Crystal record: Cu3CoNi2P3 (Amm2)

Cu3CoNi2P3 was derived from Mn3CoNi2P3 (Amm2; itself made from MnNiP by substitution) by replacing Mn by Cu.

The geometry is from PBE (GPAW, 650 eV cutoff) under symmetry constraints. Values from the machine-learned potential PET-OMat-S follow a separate relaxation.

Computing times, on virtual CPUs of a shared server
Method | k-points | One run
PBE (GPAW) | 9×6×6 | 93 s on 6 CPUs
PET-OMat-S | n/a | under 1 s on 1 CPU
One run is the wall time to compute the 9-atom cell from scratch, at fixed geometry with those k-points, plus any analysis of its bands, orbitals and charges, which differs between methods.

The density of states is a broadened average over interpolated bands, and can be 20% or more from the value at the Fermi level itself. The properties listed below are for a state with no moment on Co or Ni. The formation energy's elemental references include orthorhombic P.

data_Cu3CoNi2P3
_symmetry_space_group_name_H-M 'Amm2'
_symmetry_Int_Tables_number 38
_cell_length_a 3.538
_cell_length_b 10.268
_cell_length_c 5.923
_cell_angle_alpha 90
_cell_angle_beta 90
_cell_angle_gamma 90
loop_
_atom_site_label
_atom_site_fract_x
_atom_site_fract_y
_atom_site_fract_z
P1 0 0 0.0142
P2 0.5 0.1643 0.4958
Cu1 0 0.2095 0.1981
Cu2 0 0 0.5989
Co1 0.5 0 0.2534
Ni1 0.5 0.3735 0.3728

Method | Formation energy (eV/atom) | Volume per atom (Å³) | Bulk modulus (GPa) | Density of states at E_F (states/eV per atom)
PBE | −0.251 | 11.96 | n/a | 0.53
PET-OMat-S | −0.269 | 11.79 | 166 | n/a

It has no band gap in PBE.

At 0 K, PET-OMat-S finds no imaginary vibration in a supercell of 72 atoms.